Crystal record: In2Al5As6P (R3m)

This crystal was modelled from In2Al5As6Sb (R3m; itself made from AlAs by substitution) by replacing Sb by P.

Structure relaxed by r2SCAN in the program VASP. Also run on that structure: the hybrid HSE06 (VASP). Relaxed separately: PBEsol (VASP).

Computing times, on virtual CPUs of a shared Intel Xeon server
Method | k-points | One run
r2SCAN (VASP) | 8×8×8 | 3.9 min on 8 CPUs
PBEsol (VASP) | 8×8×8 | 3.4 min on 4 CPUs
SCAN+rVV10 (VASP) | 8×8×8 | 10 min on 4 CPUs
HSE06 (VASP) | 5×5×5 | 60 min on 16 CPUs
One run is the wall time to compute the 14-atom cell from scratch, at fixed geometry with those k-points, plus any analysis of its bands, orbitals and charges, which differs between methods.

The formation energy's elemental references include orthorhombic P.

The crystal is trigonal (R3m). Its primitive cell in POSCAR format:
In2Al5As6P
1.0
3.5322 0 2.0393
0 0 4.0786
-1.1774 -23.3316 -2.0393
Al As In P
5 6 2 1
Direct
0.0012 0.0012 0.0035
0.288 0.288 0.864
0.8562 0.8562 0.5687
0.4274 0.4274 0.2822
0.7143 0.7143 0.1429
0.3232 0.3232 0.9695
0.6102 0.6102 0.8305
0.8911 0.8911 0.6733
0.1785 0.1785 0.5354
0.7494 0.7494 0.2483
0.0363 0.0363 0.1089
0.5725 0.5725 0.7175
0.1407 0.1407 0.4222
0.461 0.461 0.3831

At 0 K, the machine-learned potential MACE-MPA-0 finds no imaginary vibration in a supercell of 56 atoms.

Property | r2SCAN | HSE06 | PBEsol
Band gap (eV) | 1.39 | 1.70 | 0.94
Formation energy (eV/atom) | −0.552 | n/a | −0.361
Volume per atom (Å³) | 24.01 | n/a | 23.97
Harmonic-mean electron mass (m_e) | 0.342 | n/a | n/a
Harmonic-mean hole mass (m_e) | 0.30 | n/a | 0.24

In r2SCAN the gap is indirect; the valence edge is mainly As p.